Relaxed structures: Cu2InAlSSe3

One point defect at a time was put into Cu2InAlSSe3: Cu-on-Al antisite; S vacancy; Xe interstitial. The perfect cell has 40 atoms. Its lattice was held, and the atoms relaxed.

A neutral Cu-on-Al antisite in Cu2InAlSSe3 (P1), 40-atom cell, spin-polarized, relaxed in r2SCAN:
40
Lattice="2.7712 8.4142 -5.609 8.4237 -2.8311 -5.6084 -8.4616 2.7884 -5.6077" pbc="T T T"
Cu 2.8 5.418 -14.142
In -0.127 8.38 -14.067
Se 1.361 4.188 -12.598
Se -1.63 6.813 -12.618
Se 3.953 6.811 -12.59
Cu 5.531 5.622 -11.257
Al -2.974 8.29 -11.272
Cu -0.038 -0.027 -11.215
Al 2.64 2.671 -11.235
Cu -0.051 5.604 -11.185
Cu 2.607 8.259 -11.21
Se -1.461 4.001 -9.966
S -4.367 7.01 -9.969
S 1.205 6.999 -9.953
S 6.858 6.994 -9.971
Se -1.449 9.641 -9.967
S 1.255 1.386 -9.945
Se 4.167 4.02 -9.944
Se 9.801 4.009 -9.941
Cu 5.592 2.62 -8.563
Cu -0.069 8.205 -8.567
In 2.641 -0.128 -8.466
Cu -0.075 2.623 -8.539
In -2.96 5.54 -8.493
In 2.614 5.58 -8.521
Se 6.834 -1.606 -7.013
Se -1.382 1.396 -6.977
Se 4.195 1.387 -7.009
Se -4.428 4.023 -6.985
Se 1.209 4.01 -6.983
Se -1.44 7.003 -6.977
Se 4.194 7.016 -7.015
Al 5.471 -0.145 -5.665
Cu -2.806 2.783 -5.652
Cu 2.766 2.777 -5.557
Al -0.14 5.476 -5.626
Se 1.413 1.2 -4.372
S -1.533 4.2 -4.341
Cu 2.811 -0.127 -2.974
In -0.065 2.704 -2.918

A neutral Cu-on-Al antisite in Cu2InAlSSe3 (P1), 40-atom cell, spin-polarized, relaxed in PBEsol (doubtful):
40
Lattice="2.7456 8.3569 -5.5838 8.3561 -2.8164 -5.5851 -8.3943 2.7718 -5.5842" pbc="T T T"
Cu 2.772 5.381 -14.081
In -0.128 8.327 -14.001
Se -1.617 6.74 -12.564
Se 1.346 4.186 -12.546
Se 3.905 6.753 -12.52
Cu -0.038 -0.028 -11.171
Al 2.616 2.645 -11.187
Cu 5.483 5.58 -11.204
Al -2.959 8.236 -11.223
Cu 2.582 8.202 -11.159
Cu -0.056 5.564 -11.141
S 1.215 1.366 -9.897
Se -1.42 3.975 -9.92
Se 4.159 3.996 -9.9
Se 9.751 3.985 -9.894
S 6.773 6.937 -9.924
S -4.366 6.96 -9.92
S 1.18 6.963 -9.927
Se -1.413 9.581 -9.923
Cu -0.07 2.602 -8.502
Cu 5.547 2.599 -8.528
In -2.94 5.501 -8.457
In 2.584 5.544 -8.489
Cu -0.073 8.148 -8.533
In 2.619 -0.135 -8.427
Se 6.783 -1.629 -6.99
Se 4.157 1.403 -6.98
Se -4.392 3.962 -6.958
Se 1.2 3.955 -6.955
Se -1.436 6.988 -6.95
Se 4.151 6.998 -6.991
Se -1.358 1.397 -6.932
Al 5.428 -0.148 -5.641
Cu -2.784 2.768 -5.623
Al -0.143 5.443 -5.6
Cu 2.746 2.76 -5.54
Se 1.413 1.18 -4.37
S -1.547 4.166 -4.318
Cu 2.791 -0.132 -2.967
In -0.06 2.684 -2.908

A neutral S vacancy in Cu2InAlSSe3 (P1), 40-atom cell, relaxed in r2SCAN:
39
Lattice="2.7712 8.4142 -5.609 8.4237 -2.8311 -5.6084 -8.4616 2.7884 -5.6077" pbc="T T T"
In -0.161 8.352 -14.065
Cu 2.84 5.355 -14.047
Se 4.059 6.926 -12.671
Se -1.645 6.845 -12.565
Se 1.38 4.152 -12.497
Cu 5.585 5.66 -11.262
Al 2.655 8.292 -11.284
Cu -0.084 5.599 -11.18
Al -2.968 8.301 -11.159
Al 2.541 2.645 -10.978
S 1.225 7.07 -9.967
Se -1.36 3.898 -9.915
Se 9.739 3.858 -9.852
Se 4.197 4.081 -9.94
S -4.337 6.957 -9.9
S 6.874 7.022 -9.931
Se -1.591 9.782 -9.875
Cu 0.496 2.352 -8.909
In 2.339 0.379 -8.725
Cu 5.589 2.628 -8.551
Cu -0.125 8.318 -8.601
In 2.661 5.605 -8.49
In -2.938 5.445 -8.429
Se -1.277 1.435 -7.119
Se 1.228 3.986 -7.056
Se 6.807 -1.582 -7.003
Se 4.196 1.376 -7.018
Se -1.421 6.99 -6.99
Se 4.216 7.026 -6.959
Se -4.496 4.048 -6.861
Cu 2.364 8.005 -5.88
Al -0.175 5.411 -5.665
Al 5.468 -0.11 -5.643
Cu -2.822 2.729 -5.632
Cu 2.827 2.814 -5.613
Se 1.4 1.232 -4.344
S -1.553 4.172 -4.34
Cu 2.841 -0.109 -2.921
In -0.081 2.761 -2.859

A neutral S vacancy in Cu2InAlSSe3 (P1), 40-atom cell, relaxed in PBEsol:
39
Lattice="2.7456 8.3569 -5.5838 8.3561 -2.8164 -5.5851 -8.3943 2.7718 -5.5842" pbc="T T T"
Cu 2.823 5.305 -13.989
In -0.159 8.292 -14.005
Se 4.032 6.85 -12.619
Se -1.635 6.764 -12.521
Se 1.372 4.147 -12.444
Cu 5.538 5.612 -11.206
Al 2.627 8.235 -11.235
Cu -0.081 5.562 -11.143
Al -2.941 8.24 -11.109
Al 2.462 2.606 -10.886
Se -1.308 3.871 -9.877
Se 4.171 4.05 -9.908
S -4.324 6.896 -9.856
S 1.178 7.02 -9.923
S 6.789 6.967 -9.881
Se 9.691 3.82 -9.803
Se -1.552 9.731 -9.836
Cu 0.457 2.355 -8.859
In 2.3 0.374 -8.689
Cu -0.131 8.265 -8.564
Cu 5.534 2.613 -8.529
In 2.638 5.572 -8.453
In -2.916 5.395 -8.382
Se -1.257 1.46 -7.103
Se 6.754 -1.6 -6.978
Se 4.155 1.386 -6.997
Se 1.222 3.923 -7.033
Se -1.415 6.975 -6.963
Se 4.191 7.002 -6.933
Se -4.471 4.005 -6.815
Cu 2.361 7.955 -5.837
Al 5.424 -0.114 -5.618
Cu -2.789 2.72 -5.628
Cu 2.803 2.793 -5.59
Al -0.175 5.373 -5.647
Se 1.416 1.228 -4.327
S -1.571 4.142 -4.323
Cu 2.827 -0.099 -2.906
In -0.081 2.751 -2.847

A neutral Xe interstitial in Cu2InAlSSe3 (P1), 40-atom cell, relaxed in r2SCAN:
41
Lattice="2.7712 8.4142 -5.609 8.4237 -2.8311 -5.6084 -8.4616 2.7884 -5.6077" pbc="T T T"
Cu 2.748 5.47 -14.114
In -0.198 8.403 -14.029
Se 4.063 6.975 -12.736
Se 1.422 4.168 -12.573
Se -1.605 6.862 -12.513
Cu 5.801 5.935 -11.438
Al -3.08 8.279 -11.252
Al 2.993 2.902 -11.223
Cu -0.025 5.581 -11.213
Al 2.687 8.264 -11.248
Xe 0.543 0.458 -10.52
Se 4.665 4.268 -10.208
S 1.394 6.871 -9.999
Se -1.324 4.015 -9.877
S -4.398 7.037 -9.877
Se -1.539 9.602 -9.949
Se 9.487 3.83 -9.839
S 2.166 2.54 -9.139
In 2.712 5.082 -8.664
Cu 0.012 8.035 -8.701
Cu 5.646 2.774 -8.538
In -2.986 5.49 -8.504
In 2.959 0.135 -8.376
Cu 0.02 2.844 -8.281
Se 6.592 -1.514 -7.203
Se 4.06 6.725 -7.213
Se -1.422 7.002 -7.082
Se -1.372 1.401 -6.957
Se -4.47 3.985 -6.965
Se 4.369 1.565 -6.787
Se 1.156 4.183 -6.674
Cu 1.623 7.448 -6.529
Al 5.593 -0.064 -5.572
Cu -2.91 2.714 -5.599
Cu 2.762 2.831 -5.475
Al -0.454 5.438 -5.528
S 4.182 -1.279 -4.305
Se 1.4 1.189 -4.303
S -1.711 4.091 -4.245
Cu 2.721 -0.238 -2.878
In -0.083 2.747 -2.871

A neutral Xe interstitial in Cu2InAlSSe3 (P1), 40-atom cell, relaxed in PBEsol:
41
Lattice="2.7456 8.3569 -5.5838 8.3561 -2.8164 -5.5851 -8.3943 2.7718 -5.5842" pbc="T T T"
Cu 2.721 5.433 -14.054
In -0.189 8.361 -13.973
Se 4.029 6.897 -12.684
Se 1.397 4.163 -12.522
Se -1.598 6.802 -12.476
Cu 5.761 5.897 -11.394
Al 2.945 2.859 -11.175
Cu -0.042 5.546 -11.175
Al -3.069 8.226 -11.207
Al 2.663 8.218 -11.211
Xe 0.581 0.44 -10.473
Se 4.661 4.203 -10.186
S 1.363 6.818 -9.975
Se -1.489 9.508 -9.898
Se 9.438 3.807 -9.797
Se -1.296 4.003 -9.828
S -4.393 6.986 -9.829
S 2.133 2.538 -9.069
In 2.706 5.05 -8.666
Cu 0.038 7.984 -8.659
Cu 5.592 2.749 -8.502
In -2.969 5.46 -8.45
In 2.952 0.113 -8.342
Cu 0.03 2.839 -8.247
Se 3.985 6.706 -7.183
Se 6.562 -1.548 -7.137
Se -1.4 6.994 -7.049
Se -1.359 1.438 -6.931
Se -4.443 3.92 -6.936
Se 4.33 1.586 -6.765
Se 1.149 4.178 -6.644
Cu 1.585 7.324 -6.512
Cu -2.898 2.693 -5.571
Al 5.541 -0.06 -5.542
Cu 2.736 2.829 -5.47
Al -0.48 5.406 -5.478
S 4.111 -1.267 -4.277
Se 1.419 1.192 -4.297
S -1.733 4.041 -4.203
Cu 2.679 -0.234 -2.861
In -0.082 2.715 -2.854
